Relaxed structures: ScVO4

Films of ScVO4 with (001) faces were cut to different thicknesses. Each has the bulk's composition, and bare surfaces. The in-plane lattice was held at the bulk's, and all atoms relaxed.

ScVO4 (I41/a), relaxed in HSE06:
{"group": "I4_1/a", "origin": 2, "cell": {"a": 4.837, "c": 10.645}, "sites": [["O", "16f", 0.1598, 0.4895, 0.7938], ["Sc", "4b", 0, 0.25, 0.625], ["V", "4a", 0, 0.25, 0.125]]}

ScVO4 (I41/a), relaxed in r2SCAN+D3(BJ)-ATM:
{"group": "I4_1/a", "origin": 2, "cell": {"a": 4.842, "c": 10.581}, "sites": [["O", "16f", 0.1622, 0.4889, 0.7925], ["Sc", "4b", 0, 0.25, 0.625], ["V", "4a", 0, 0.25, 0.125]]}

The (001) surface of ScVO4 (I41/a), 5.3 Å film, relaxed in HSE06:
12
Lattice="4.8373 0 0 0 4.8373 0 0 0 17.3861" pbc="T T F"
O 0.9 1.288 6.477
O 3.937 3.549 6.477
V 0 2.419 7.309
Sc 2.419 0 7.554
O 3.571 1.536 8.17
O 1.266 3.301 8.17
O 1.266 0.882 9.216
O 3.571 3.955 9.216
Sc 2.419 2.419 9.832
V 0 0 10.077
O 3.937 1.131 10.909
O 0.9 3.707 10.909

The (001) surface of ScVO4 (I41/a), 5.3 Å film, relaxed in PBEsol:
12
Lattice="4.8367 0 0 0 4.8367 0 0 0 17.3861" pbc="T T F"
O 0.916 1.279 6.494
O 3.921 3.557 6.494
V 0 2.418 7.339
Sc 2.418 0 7.538
O 3.567 1.52 8.191
O 1.27 3.316 8.191
O 1.27 0.898 9.195
O 3.567 3.939 9.195
Sc 2.418 2.418 9.848
V 0 0 10.047
O 3.921 1.139 10.893
O 0.916 3.698 10.893

The (001) surface of ScVO4 (I41/a), 5.3 Å film, relaxed in r2SCAN:
12
Lattice="4.8513 0 0 0 4.8513 0 0 0 17.3861" pbc="T T F"
O 0.916 1.284 6.483
O 3.935 3.568 6.483
V 0 2.426 7.322
Sc 2.426 0 7.533
O 3.583 1.531 8.178
O 1.269 3.321 8.178
O 1.269 0.895 9.208
O 3.583 3.956 9.208
Sc 2.426 2.426 9.853
V 0 0 10.064
O 3.935 1.142 10.903
O 0.916 3.709 10.903

The (001) surface of ScVO4 (I41/a), 5.3 Å film, relaxed in r2SCAN+D3(BJ)-ATM:
12
Lattice="4.8418 0 0 0 4.8418 0 0 0 17.3861" pbc="T T F"
O 0.916 1.279 6.483
O 3.926 3.563 6.483
V 0 2.421 7.323
Sc 2.421 0 7.531
O 3.576 1.527 8.18
O 1.266 3.315 8.18
O 1.266 0.894 9.206
O 3.576 3.948 9.206
Sc 2.421 2.421 9.855
V 0 0 10.063
O 3.926 1.142 10.903
O 0.916 3.7 10.903

The (001) surface of ScVO4 (I41/a), 7.9 Å film, relaxed in HSE06:
18
Lattice="4.8373 0 0 0 4.8373 0 0 0 20.0236" pbc="T T F"
O 0.909 1.276 6.459
O 3.928 3.562 6.459
V 0 2.419 7.284
Sc 2.419 0 7.496
O 3.581 1.551 8.159
O 1.257 3.286 8.159
O 1.257 0.822 9.182
O 3.581 4.015 9.182
V 0 0 10.012
Sc 2.419 2.419 10.012
O 4.015 1.257 10.842
O 0.822 3.581 10.842
O 1.551 1.257 11.865
O 3.286 3.581 11.865
Sc 0 2.419 12.528
V 2.419 0 12.739
O 3.562 0.909 13.564
O 1.276 3.928 13.564

The (001) surface of ScVO4 (I41/a), 7.9 Å film, relaxed in PBEsol:
18
Lattice="4.8367 0 0 0 4.8367 0 0 0 20.0236" pbc="T T F"
O 0.917 1.266 6.488
O 3.919 3.57 6.488
V 0 2.418 7.328
Sc 2.418 0 7.505
O 3.569 1.542 8.196
O 1.267 3.295 8.196
O 1.261 0.837 9.172
O 3.576 4 9.172
V 0 0 10.012
Sc 2.418 2.418 10.012
O 4 1.261 10.852
O 0.837 3.576 10.852
O 1.542 1.267 11.828
O 3.295 3.569 11.828
Sc 0 2.418 12.519
V 2.418 0 12.695
O 3.57 0.917 13.536
O 1.266 3.919 13.536

The (001) surface of ScVO4 (I41/a), 7.9 Å film, relaxed in r2SCAN:
18
Lattice="4.8513 0 0 0 4.8513 0 0 0 20.0236" pbc="T T F"
O 0.92 1.272 6.467
O 3.931 3.58 6.467
V 0 2.426 7.301
Sc 2.426 0 7.489
O 3.588 1.55 8.174
O 1.263 3.301 8.174
O 1.262 0.835 9.174
O 3.589 4.017 9.174
V 0 0 10.012
Sc 2.426 2.426 10.012
O 4.017 1.262 10.85
O 0.835 3.589 10.85
O 1.55 1.263 11.85
O 3.301 3.588 11.85
Sc 0 2.426 12.534
V 2.426 0 12.723
O 3.58 0.92 13.557
O 1.272 3.931 13.557

The (001) surface of ScVO4 (I41/a), 7.9 Å film, relaxed in r2SCAN+D3(BJ)-ATM:
18
Lattice="4.8418 0 0 0 4.8418 0 0 0 20.0236" pbc="T T F"
O 0.918 1.268 6.472
O 3.923 3.574 6.472
V 0 2.421 7.308
Sc 2.421 0 7.492
O 3.58 1.547 8.18
O 1.262 3.295 8.18
O 1.26 0.835 9.173
O 3.582 4.007 9.173
V 0 0 10.012
Sc 2.421 2.421 10.012
O 4.007 1.26 10.85
O 0.835 3.582 10.85
O 1.547 1.262 11.843
O 3.295 3.58 11.843
Sc 0 2.421 12.531
V 2.421 0 12.716
O 3.574 0.918 13.552
O 1.268 3.923 13.552

The (001) surface of ScVO4 (I41/a), 10.6 Å film, relaxed in HSE06:
24
Lattice="4.8373 0 0 0 4.8373 0 0 0 22.6611" pbc="T T F"
O 0.909 1.283 6.438
O 3.928 3.555 6.438
V 0 2.419 7.267
Sc 2.419 0 7.486
O 3.589 1.546 8.15
O 1.248 3.291 8.15
O 1.281 0.827 9.153
O 3.556 4.01 9.153
V 0 0 9.968
Sc 2.419 2.419 9.96
O 4.073 1.246 10.837
O 0.764 3.591 10.837
O 1.654 1.246 11.824
O 3.183 3.591 11.824
V 2.419 0 12.693
Sc 0 2.419 12.701
O 3.7 0.827 13.508
O 1.137 4.01 13.508
O 1.171 1.546 14.511
O 3.666 3.291 14.511
Sc 0 0 15.175
V 2.419 2.419 15.394
O 3.328 1.283 16.223
O 1.509 3.555 16.223

The (001) surface of ScVO4 (I41/a), 10.6 Å film, relaxed in PBEsol:
24
Lattice="4.8367 0 0 0 4.8367 0 0 0 22.6611" pbc="T T F"
O 0.92 1.274 6.481
O 3.916 3.563 6.481
V 0 2.418 7.324
Sc 2.418 0 7.506
O 3.581 1.535 8.201
O 1.256 3.301 8.201
O 1.284 0.839 9.159
O 3.553 3.997 9.159
V 0 0 9.982
Sc 2.418 2.418 9.984
O 4.06 1.256 10.861
O 0.776 3.58 10.861
O 1.642 1.256 11.8
O 3.195 3.58 11.8
V 2.418 0 12.679
Sc 0 2.418 12.677
O 3.703 0.839 13.502
O 1.134 3.997 13.502
O 1.162 1.535 14.46
O 3.674 3.301 14.46
Sc 0 0 15.155
V 2.418 2.418 15.337
O 3.339 1.274 16.18
O 1.498 3.563 16.18

The (001) surface of ScVO4 (I41/a), 10.6 Å film, relaxed in r2SCAN:
24
Lattice="4.8513 0 0 0 4.8513 0 0 0 22.6611" pbc="T T F"
O 0.923 1.279 6.45
O 3.928 3.572 6.45
V 0 2.426 7.287
Sc 2.426 0 7.481
O 3.599 1.544 8.17
O 1.252 3.308 8.17
O 1.285 0.838 9.151
O 3.566 4.014 9.151
V 0 0 9.973
Sc 2.426 2.426 9.974
O 4.073 1.256 10.849
O 0.779 3.596 10.849
O 1.647 1.256 11.812
O 3.204 3.596 11.812
V 2.426 0 12.688
Sc 0 2.426 12.687
O 3.71 0.838 13.51
O 1.141 4.014 13.51
O 1.174 1.544 14.491
O 3.678 3.308 14.491
Sc 0 0 15.18
V 2.426 2.426 15.374
O 3.349 1.279 16.211
O 1.503 3.572 16.211

The (001) surface of ScVO4 (I41/a), 10.6 Å film, relaxed in r2SCAN+D3(BJ)-ATM:
24
Lattice="4.8418 0 0 0 4.8418 0 0 0 22.6611" pbc="T T F"
O 0.921 1.275 6.461
O 3.921 3.567 6.461
V 0 2.421 7.3
Sc 2.421 0 7.489
O 3.59 1.541 8.181
O 1.252 3.3 8.181
O 1.28 0.836 9.156
O 3.562 4.005 9.156
V 0 0 9.981
Sc 2.421 2.421 9.981
O 4.061 1.255 10.856
O 0.78 3.587 10.856
O 1.641 1.255 11.805
O 3.201 3.587 11.805
V 2.421 0 12.68
Sc 0 2.421 12.68
O 3.701 0.836 13.505
O 1.141 4.005 13.505
O 1.169 1.541 14.48
O 3.673 3.3 14.48
Sc 0 0 15.172
V 2.421 2.421 15.361
O 3.342 1.275 16.201
O 1.5 3.567 16.201

The (001) surface of ScVO4 (I41/a), 13.2 Å film, relaxed in HSE06:
30
Lattice="4.8373 0 0 0 4.8373 0 0 0 25.2987" pbc="T T F"
O 0.911 1.283 6.428
O 3.927 3.554 6.428
V 0 2.419 7.257
Sc 2.419 0 7.474
O 3.59 1.546 8.141
O 1.247 3.292 8.141
O 1.277 0.826 9.14
O 3.561 4.011 9.14
V 0 0 9.956
Sc 2.419 2.419 9.959
O 4.066 1.241 10.832
O 0.771 3.597 10.832
O 1.649 1.271 11.795
O 3.188 3.566 11.795
V 2.419 0 12.649
Sc 0 2.419 12.649
O 3.69 0.77 13.504
O 1.147 4.068 13.504
O 1.178 1.648 14.467
O 3.659 3.19 14.467
Sc 0 0 15.34
V 2.419 2.419 15.343
O 3.245 1.142 16.159
O 1.592 3.695 16.159
O 0.873 1.172 17.158
O 3.964 3.666 17.158
Sc 2.419 0 17.825
V 0 2.419 18.042
O 3.702 1.508 18.871
O 1.136 3.329 18.871

The (001) surface of ScVO4 (I41/a), 13.2 Å film, relaxed in PBEsol:
30
Lattice="4.8367 0 0 0 4.8367 0 0 0 25.2987" pbc="T T F"
O 0.92 1.274 6.479
O 3.916 3.563 6.479
V 0 2.418 7.323
Sc 2.418 0 7.502
O 3.58 1.535 8.2
O 1.256 3.302 8.2
O 1.28 0.84 9.155
O 3.557 3.997 9.155
V 0 0 9.981
Sc 2.418 2.418 9.99
O 4.054 1.249 10.867
O 0.783 3.587 10.867
O 1.639 1.28 11.786
O 3.198 3.557 11.786
V 2.418 0 12.649
Sc 0 2.418 12.649
O 3.698 0.78 13.512
O 1.139 4.057 13.512
O 1.169 1.635 14.432
O 3.668 3.201 14.432
Sc 0 0 15.309
V 2.418 2.418 15.318
O 3.258 1.139 16.144
O 1.579 3.698 16.144
O 0.884 1.162 17.099
O 3.953 3.675 17.099
Sc 2.418 0 17.796
V 0 2.418 17.975
O 3.692 1.498 18.82
O 1.145 3.339 18.82

The (001) surface of ScVO4 (I41/a), 13.2 Å film, relaxed in r2SCAN:
30
Lattice="4.8513 0 0 0 4.8513 0 0 0 25.2987" pbc="T T F"
O 0.922 1.279 6.443
O 3.929 3.572 6.443
V 0 2.426 7.281
Sc 2.426 0 7.472
O 3.598 1.544 8.163
O 1.253 3.307 8.163
O 1.28 0.837 9.14
O 3.571 4.014 9.14
V 0 0 9.965
Sc 2.426 2.426 9.972
O 4.067 1.249 10.848
O 0.784 3.602 10.848
O 1.644 1.278 11.787
O 3.207 3.574 11.787
V 2.426 0 12.649
Sc 0 2.426 12.649
O 3.703 0.781 13.511
O 1.148 4.07 13.511
O 1.176 1.641 14.451
O 3.675 3.21 14.451
Sc 0 0 15.327
V 2.426 2.426 15.333
O 3.263 1.146 16.158
O 1.589 3.706 16.158
O 0.881 1.172 17.136
O 3.97 3.679 17.136
Sc 2.426 0 17.826
V 0 2.426 18.018
O 3.705 1.503 18.856
O 1.147 3.348 18.856

The (001) surface of ScVO4 (I41/a), 13.2 Å film, relaxed in r2SCAN+D3(BJ)-ATM:
30
Lattice="4.8418 0 0 0 4.8418 0 0 0 25.2987" pbc="T T F"
O 0.921 1.275 6.457
O 3.921 3.567 6.457
V 0 2.421 7.297
Sc 2.421 0 7.485
O 3.589 1.542 8.179
O 1.253 3.3 8.179
O 1.276 0.836 9.149
O 3.566 4.006 9.149
V 0 0 9.977
Sc 2.421 2.421 9.982
O 4.056 1.249 10.858
O 0.786 3.593 10.858
O 1.639 1.275 11.787
O 3.203 3.567 11.787
V 2.421 0 12.649
Sc 0 2.421 12.649
O 3.696 0.782 13.512
O 1.146 4.06 13.512
O 1.172 1.635 14.441
O 3.669 3.207 14.441
Sc 0 0 15.317
V 2.421 2.421 15.321
O 3.257 1.145 16.149
O 1.585 3.697 16.149
O 0.879 1.168 17.12
O 3.963 3.674 17.12
Sc 2.421 0 17.814
V 0 2.421 18.002
O 3.696 1.5 18.842
O 1.146 3.341 18.842
